Relaxed structures: MoSeTe

A second layer was laid on a sheet of MoSeTe, in different stackings. The atoms and the in-plane lattice relaxed, and the threefold axis kept the layers from sliding.

A sheet of MoSeTe, relaxed in PBE+D3(BJ) (VASP):
3
Lattice="0 -3.3924 0 2.9379 1.6962 0 0 0 16.5128" pbc="T T F"
Se 1.955 0 6.507
Mo 0.976 -1.696 8.131
Te 1.955 0 10.005

A sheet of MoSeTe, two layers, parallel, Se over Te, relaxed in PBE+D3(BJ) (VASP):
6
Lattice="0 -3.3888 0 2.9348 1.6944 0 0 0 23.6972" pbc="T T F"
Se 0 0 6.453
Mo 1.957 0 8.078
Te 0 0 9.954
Se 0 0 13.745
Mo 1.957 0 15.368
Te 0 0 17.243

A sheet of MoSeTe, two layers, parallel, Se over a hollow, relaxed in PBE+D3(BJ) (VASP):
6
Lattice="0 -3.3927 0 2.9382 1.6964 0 0 0 22.9972" pbc="T T F"
Se 0 0 6.432
Mo 1.959 0 8.056
Te 0 0 9.927
Se 0.979 -1.696 13.069
Mo 0 0 14.693
Te 0.979 -1.696 16.564

A sheet of MoSeTe, two layers, turned 180°, Se over Mo, relaxed in PBE+D3(BJ) (VASP):
6
Lattice="0 -3.3889 0 2.9349 1.6945 0 0 0 22.9972" pbc="T T F"
Se 0 0 6.442
Mo 1.957 0 8.066
Te 0 0 9.942
Se 1.957 0 13.056
Mo 0 0 14.681
Te 1.957 0 16.554

A sheet of MoSeTe, two layers, turned 180°, Se over Te, relaxed in PBE+D3(BJ) (VASP):
6
Lattice="0 -3.3889 0 2.9349 1.6945 0 0 0 23.6972" pbc="T T F"
Se 0 0 6.47
Mo 1.957 0 8.095
Te 0 0 9.971
Se 0 0 13.728
Mo 0.978 -1.694 15.351
Te 0 0 17.226
